Relaxed structures: GeSi3O8

In GeSi3O8, every Ge atom was replaced by Ti, Sn or Hf. Each began in the structure of GeSi3O8, and the atoms and the lattice relaxed within its symmetry.

TiSi3O8 (P-4), relaxed in PBE (Quantum ESPRESSO):
{"group": "P-4", "cell": {"a": 5.232, "c": 7.708}, "sites": [["O", "4h", 0.0727, 0.2511, 0.885], ["O", "4h", 0.2383, 0.5774, 0.6429], ["Si", "1a", 0, 0, 0], ["Si", "2g", 0, 0.5, 0.7677], ["Ti", "1d", 0.5, 0.5, 0.5]]}

HfSi3O8 (P-4), unstable to distortion according to a learned potential, relaxed in PBE (Quantum ESPRESSO):
{"group": "P-4", "cell": {"a": 5.321, "c": 7.923}, "sites": [["Hf", "1d", 0.5, 0.5, 0.5], ["O", "4h", 0.0683, 0.2516, 0.8907], ["O", "4h", 0.2316, 0.576, 0.6551], ["Si", "1a", 0, 0, 0], ["Si", "2g", 0, 0.5, 0.7777]]}

SnSi3O8 (P-4), held on the lattice of GeSi3O8, relaxed in PBE (Quantum ESPRESSO):
{"group": "P-4", "cell": {"a": 5.008, "c": 7.46}, "sites": [["O", "4h", 0.1252, 0.2529, 0.8892], ["O", "4h", 0.2258, 0.6491, 0.6526], ["Si", "1a", 0, 0, 0], ["Si", "2g", 0, 0.5, 0.7733], ["Sn", "1d", 0.5, 0.5, 0.5]]}
